Relaxed structures: Fe2PtNi5

The amount of Ru in Fe2PtNi5 was varied, by putting it in place of one Fe atom in cells of 32 and 16 atoms. In each cell the atoms and the lattice relaxed.

Ru substituting for Fe in Fe2PtNi5 (Cmmm), 12.5% Ru, spin-polarized, relaxed in PBEsol (VASP):
{"group": "Imm2", "cell": {"a": 7.15, "b": 14.222, "c": 7.169}, "sites": [["Fe", "2a", 0, 0, 0.2386], ["Fe", "2a", 0, 0, 0.7609], ["Fe", "2b", 0, 0.5, 0.2395], ["Fe", "4d", 0, 0.2493, 0.2384], ["Fe", "4d", 0, 0.2497, 0.7614], ["Ni", "4c", 0.2434, 0, 0.9995], ["Ni", "4c", 0.2446, 0.5, 0.0026], ["Ni", "4d", 0, 0.1248, 0.9993], ["Ni", "4d", 0, 0.374, 0.0027], ["Ni", "8e", 0.2423, 0.2502, 0.9998], ["Ni", "8e", 0.2491, 0.1254, 0.7501], ["Ni", "8e", 0.2494, 0.1256, 0.2495], ["Pt", "4d", 0, 0.1253, 0.5004], ["Pt", "4d", 0, 0.3731, 0.4968], ["Ru", "2b", 0, 0.5, 0.7611]]}

Ru substituting for Fe in Fe2PtNi5 (Cmmm), 25% Ru, spin-polarized, relaxed in PBEsol (VASP):
16
Lattice="-3.5781 3.5965 -3.5706 3.5781 -3.5965 -3.5706 -3.5781 -3.5965 3.5706" pbc="T T T"
Ni 0 -0.015 -5.371
Ni -1.79 -1.795 -5.348
Ni -1.832 -3.595 -3.571
Ni 1.832 -3.595 -3.571
Fe 0 -1.722 -3.571
Ni -1.743 -0.016 -3.571
Ni -1.788 -5.392 -1.777
Pt 0 -3.575 -1.763
Ni -1.79 -1.795 -1.794
Pt -3.578 0.022 -1.807
Ni 0 -0.015 -1.77
Fe 0 -5.479 0
Ni -1.835 -3.612 0
Ru -3.578 -1.878 0
Fe 0 -1.71 0
Ni -1.788 -5.392 1.777
